Relaxed structures: In6PAs3Sb2

One point defect at a time was put into In6PAs3Sb2: As-on-Sb antisite; P interstitial. The perfect cell has 24 atoms. Its lattice was held, and the atoms relaxed.

In6PAs3Sb2 (P-4m2), relaxed in r2SCAN+D3(BJ)-ATM:
{"group": "P-4m2", "cell": {"a": 4.389, "c": 18.561}, "sites": [["As", "1a", 0, 0, 0], ["As", "2f", 0.5, 0.5, 0.1603], ["In", "2g", 0, 0.5, 0.08], ["In", "2g", 0, 0.5, 0.4247], ["In", "2g", 0, 0.5, 0.7593], ["P", "1c", 0.5, 0.5, 0.5], ["Sb", "2e", 0, 0, 0.3327]]}

A neutral As-on-Sb antisite in In6PAs3Sb2 (P-4m2), 24-atom cell, relaxed in r2SCAN:
24
Lattice="4.4035 4.4035 0 -4.4035 4.4035 0 0 -4.4035 18.6736" pbc="T T T"
As 0 4.403 0.013
As 0 0 0.066
In 0 2.23 1.555
In 0 6.577 1.555
As -2.202 2.202 3.072
As 2.202 2.202 3.072
In -2.292 4.403 4.592
In 2.292 4.403 4.592
As 0 0 6.219
Sb 0 4.403 6.208
In 0 2.122 7.835
In 0 6.685 7.835
P -2.202 2.202 9.259
P 2.202 2.202 9.259
In -2.23 0 10.683
In 2.23 0 10.683
Sb 0 0 12.394
Sb 0 4.403 12.447
In 0 -2.183 14.158
In 0 2.183 14.158
As -2.202 2.202 15.679
As 2.202 2.202 15.679
In -2.219 0 17.198
In 2.219 0 17.198

A neutral As-on-Sb antisite in In6PAs3Sb2 (P-4m2), 24-atom cell, relaxed in PBEsol:
24
Lattice="4.3851 4.3851 0 -4.3851 4.3851 0 0 -4.3851 18.5628" pbc="T T T"
As 0 4.385 0.009
As 0 0 0.068
In 0 2.223 1.547
In 0 6.547 1.547
As -2.193 2.193 3.057
As 2.193 2.193 3.057
In -2.283 4.385 4.569
In 2.283 4.385 4.569
As 0 0 6.188
Sb 0 4.385 6.175
In 0 2.114 7.794
In 0 6.656 7.794
P -2.193 2.193 9.205
P 2.193 2.193 9.205
In -2.223 0 10.616
In 2.223 0 10.616
Sb 0 0 12.313
Sb 0 4.385 12.373
In 0 -2.172 14.07
In 0 2.172 14.07
As -2.193 2.193 15.582
As 2.193 2.193 15.582
In -2.212 0 17.094
In 2.212 0 17.094

A neutral As-on-Sb antisite in In6PAs3Sb2 (P-4m2), 24-atom cell, relaxed in r2SCAN+D3(BJ)-ATM:
24
Lattice="4.3889 4.3889 0 -4.3889 4.3889 0 0 -4.3889 18.5607" pbc="T T T"
As 0 4.389 0.011
As 0 0 0.067
In 0 2.224 1.545
In 0 6.554 1.545
As -2.194 2.194 3.053
As 2.194 2.194 3.053
In -2.285 4.389 4.564
In 2.285 4.389 4.564
As 0 0 6.182
Sb 0 4.389 6.17
In 0 2.115 7.788
In 0 6.663 7.788
P -2.194 2.194 9.202
P 2.194 2.194 9.202
In -2.224 0 10.617
In 2.224 0 10.617
Sb 0 0 12.317
Sb 0 4.389 12.374
In 0 -2.175 14.073
In 0 2.175 14.073
As -2.194 2.194 15.585
As 2.194 2.194 15.585
In -2.213 0 17.095
In 2.213 0 17.095

A neutral P interstitial in In6PAs3Sb2 (P-4m2), 24-atom cell, relaxed in r2SCAN:
25
Lattice="4.4035 4.4035 0 -4.4035 4.4035 0 0 -4.4035 18.6736" pbc="T T T"
As -0.003 4.404 0.019
In 0.024 2.161 1.415
In -0.024 6.646 1.417
As -2.201 2.2 2.856
As 2.201 2.2 2.912
In -2.144 4.381 4.343
In 2.147 4.422 4.344
Sb 0.002 -0.014 5.95
Sb 0.002 4.397 6.128
In 0.089 2.111 7.708
In -0.079 6.674 7.721
P 2.203 2.2 9.158
P -1.172 1.897 9.866
P -3.196 2.51 9.863
In -2.032 -0.323 10.855
In 2.015 0.335 10.873
Sb -0.004 4.409 12.361
Sb -0.014 0.007 12.776
In 0.093 -2.323 14.245
In -0.098 2.336 14.247
As 2.2 2.203 15.627
As -2.205 2.206 15.808
In -2.153 -0.054 17.172
In 2.148 0.06 17.175
As -0.001 4.403 18.581

A neutral P interstitial in In6PAs3Sb2 (P-4m2), 24-atom cell, relaxed in PBEsol:
25
Lattice="4.3851 4.3851 0 -4.3851 4.3851 0 0 -4.3851 18.5628" pbc="T T T"
As -0.002 4.386 0.019
In 0.015 2.148 1.406
In -0.015 6.622 1.408
As -2.192 2.191 2.862
As 2.192 2.192 2.887
In -2.143 4.381 4.331
In 2.145 4.387 4.333
Sb 0.002 -0.011 5.955
Sb 0 4.38 6.096
In 0.02 2.123 7.697
In -0.014 6.63 7.707
P 2.193 2.19 9.046
P -1.136 1.945 9.92
P -3.226 2.44 9.92
In -1.989 -0.35 10.75
In 1.979 0.357 10.762
Sb -0.002 4.39 12.213
Sb -0.009 0.007 12.697
In 0.099 -2.345 14.131
In -0.103 2.357 14.134
As 2.191 2.194 15.5
As -2.195 2.196 15.698
In -2.135 -0.06 17.053
In 2.132 0.064 17.056
As -0.001 4.385 18.453

A neutral P interstitial in In6PAs3Sb2 (P-4m2), 24-atom cell, relaxed in r2SCAN+D3(BJ)-ATM:
25
Lattice="4.3889 4.3889 0 -4.3889 4.3889 0 0 -4.3889 18.5607" pbc="T T T"
As -0.004 4.39 0.022
In 0.023 2.15 1.405
In -0.023 6.626 1.407
As -2.193 2.191 2.84
As 2.193 2.192 2.891
In -2.136 4.368 4.316
In 2.14 4.403 4.318
Sb 0.003 -0.022 5.917
Sb 0.002 4.378 6.093
In 0.075 2.1 7.662
In -0.06 6.642 7.681
P 2.197 2.192 9.085
P -1.153 1.901 9.831
P -3.184 2.495 9.827
In -2.023 -0.328 10.778
In 2 0.346 10.805
Sb -0.005 4.399 12.275
Sb -0.02 0.012 12.703
In 0.096 -2.319 14.156
In -0.104 2.34 14.16
As 2.191 2.197 15.524
As -2.2 2.201 15.717
In -2.143 -0.057 17.065
In 2.137 0.065 17.07
As -0.002 4.388 18.463
